Relaxed structures: In2GaAl2As5

Films of In2GaAl2As5 with (11-20) faces were cut to different thicknesses. Each has the bulk's composition, and bare surfaces. Indices refer to the conventional cell of the ordered crystal (R3m). The in-plane lattice was held at the bulk's, and all atoms relaxed.

In2GaAl2As5 (R3m), relaxed in r2SCAN:
{"group": "R3m", "cell": {"a": 4.132, "c": 50.767}, "sites": [["Al", "3a", 0, 0, 0.5969], ["Al", "3a", 0, 0, 0.8029], ["As", "3a", 0, 0, 0.0497], ["As", "3a", 0, 0, 0.2486], ["As", "3a", 0, 0, 0.4547], ["As", "3a", 0, 0, 0.6451], ["As", "3a", 0, 0, 0.8514], ["Ga", "3a", 0, 0, 0.2001], ["In", "3a", 0, 0, 0.4026], ["In", "3a", 0, 0, 0.998]]}

The (11-20) surface of In2GaAl2As5 (R3m), 4.1 Å film, relaxed in r2SCAN:
20
Lattice="17.0901 0.003 0 -1.0008 7.0866 0 0 0 15.063" pbc="T T F"
As 15.773 1.079 6.131
As 1.813 4.106 6.083
As 8.958 2.671 6.392
As 11.917 5.392 6.376
As 5.013 7.055 6.351
In -0.465 3.334 7.143
Al 13.68 0.462 7.205
Al 6.798 2.059 7.317
Ga 9.755 4.784 7.276
In 2.681 6.278 7.265
Al 6.298 5.602 7.746
Ga 10.255 1.241 7.787
In 3.182 2.734 7.798
Al 13.18 4.006 7.858
In -0.965 6.877 7.92
As 12.417 1.848 8.687
As 5.514 3.511 8.712
As 8.457 6.214 8.671
As 15.273 4.622 8.932
As 2.314 0.563 8.98

The (11-20) surface of In2GaAl2As5 (R3m), 6.2 Å film, relaxed in r2SCAN:
30
Lattice="17.0901 0.003 0 -1.0008 7.0866 0 0 0 17.126" pbc="T T F"
As 15.854 0.942 6.134
As 2.05 3.854 6.117
As 9.127 2.509 6.364
As 12.017 5.291 6.368
As 5.255 6.828 6.355
In -0.455 3.359 6.719
In 2.729 6.282 6.78
Al 13.608 0.504 6.923
Al 6.827 2.021 6.972
Ga 9.729 4.789 6.963
In 16.735 0.169 8.563
As 2.296 0.51 8.563
Ga 9.928 1.575 8.563
As 12.406 1.9 8.563
In 2.886 3.082 8.563
As 5.565 3.423 8.563
Al 12.815 4.389 8.563
As 15.276 4.664 8.563
Al 6.002 5.914 8.563
As 8.47 6.189 8.563
Al 13.608 0.504 10.203
Al 6.827 2.021 10.154
Ga 9.729 4.789 10.163
In 2.729 6.282 10.346
In -0.455 3.359 10.407
As 9.127 2.509 10.762
As 12.017 5.291 10.758
As 5.255 6.828 10.771
As 15.854 0.942 10.992
As 2.05 3.854 11.009

The (11-20) surface of In2GaAl2As5 (R3m), 8.3 Å film, relaxed in r2SCAN:
40
Lattice="17.0901 0.003 0 -1.0008 7.0866 0 0 0 19.189" pbc="T T F"
As 2.036 3.866 6.008
As 15.833 0.95 6.051
As 9.137 2.51 6.405
As 11.997 5.292 6.391
As 5.286 6.823 6.365
In -0.418 3.31 6.783
In 2.79 6.211 6.875
Al 13.654 0.47 7.018
Al 6.878 1.975 7.115
Ga 9.751 4.759 7.106
In 16.856 0.081 8.338
In 2.958 2.991 8.34
Ga 10.004 1.51 8.494
Al 12.879 4.319 8.473
Al 6.048 5.84 8.488
As 2.375 0.451 8.603
As 12.459 1.852 8.63
As 5.591 3.378 8.626
As 15.32 4.618 8.591
As 8.503 6.15 8.649
As 9.003 2.607 10.54
As 15.821 1.074 10.598
As 1.874 3.994 10.586
As 11.958 5.395 10.559
As 5.091 6.921 10.563
Al 13.379 0.775 10.716
Al 6.548 2.297 10.701
Ga 9.504 5.054 10.695
In 2.458 6.534 10.849
In 16.356 3.624 10.851
Ga 10.252 1.216 12.083
Al 6.378 5.518 12.074
Al 13.154 4.013 12.171
In 3.29 2.668 12.314
In -0.918 6.853 12.406
As 12.498 1.749 12.798
As 5.786 3.28 12.824
As 8.637 6.053 12.784
As 15.332 4.493 13.138
As 2.537 0.323 13.181
